Relaxed structures: Ga3Li

One point defect at a time was put into strained Ga3Li: Ga-on-Li antisite; H interstitial. The perfect cell has 36 atoms. Its lattice was held, and the atoms relaxed.

Ga3Li (R-3m), under -1.6% of biaxial strain in the (111) plane, relaxed in PBE (GPAW):
{"group": "R-3m", "cell": {"a": 5.681, "c": 7.191}, "sites": [["Ga", "9e", 0, 0.5, 0], ["Li", "3a", 0, 0, 0]]}

A neutral Ga-on-Li antisite in Ga3Li (R-3m), under -1.6% of biaxial strain in the (111) plane, 36-atom cell, relaxed in PBE (GPAW):
{"group": "R-3", "cell": {"a": 9.839, "c": 21.574}, "sites": [["Ga", "3a", 0, 0, 0], ["Ga", "9e", 0, 0.5, 0], ["Ga", "18f", 0.0002, 0.8337, 0.2229], ["Ga", "18f", 0.0007, 0.8325, 0.8864], ["Ga", "18f", 0.0011, 0.1675, 0.445], ["Ga", "18f", 0.0033, 0.5022, 0.3333], ["Li", "6c", 0, 0, 0.3346], ["Li", "18f", 0.0005, 0.665, 0.7772]]}

A neutral H interstitial in Ga3Li (R-3m), under -1.6% of biaxial strain in the (111) plane, 36-atom cell, relaxed in PBE (GPAW):
37
Lattice="-2.8404 4.9197 -7.1913 2.8404 4.9197 7.1913 5.6807 0 -7.1913" pbc="T T T"
Ga 4.243 5.776 -9.562
Ga 2.877 3.294 -9.5
Ga 1.419 5.783 -9.549
Ga 1.418 2.505 -7.164
Ga 4.278 2.505 -7.164
Ga 0.014 4.977 -7.167
Li 2.833 4.994 -7.161
Ga 5.663 4.983 -7.186
Ga 4.245 7.463 -7.143
Li 2.846 1.693 -4.766
Ga 5.685 1.673 -4.78
Ga -1.354 4.137 -4.773
Ga 1.441 4.166 -4.772
Ga 4.238 4.168 -4.802
Li -0.025 6.591 -4.772
Li 5.703 6.595 -4.799
Ga 2.824 6.659 -4.775
Ga 4.393 9.006 -4.667
Ga 7.145 5.784 -2.452
Ga 1.437 0.854 -2.371
Li 0.021 3.32 -2.373
Ga 2.839 3.327 -2.385
Li 5.659 3.308 -2.43
Ga 1.408 5.788 -2.376
Ga 4.231 5.803 -2.445
Ga -0.037 8.222 -2.31
Li 2.84 8.244 -2.34
Ga 5.69 4.998 -0.18
Li 0.019 0.055 0.02
Ga 1.425 2.512 0.001
Ga 4.26 2.541 0.024
Li 2.83 4.973 0.001
Ga 1.421 7.434 0.023
H 5.669 4.875 1.748
Ga 1.359 4.14 2.384
Ga 2.855 6.599 2.395
Ga 4.122 4.085 2.522
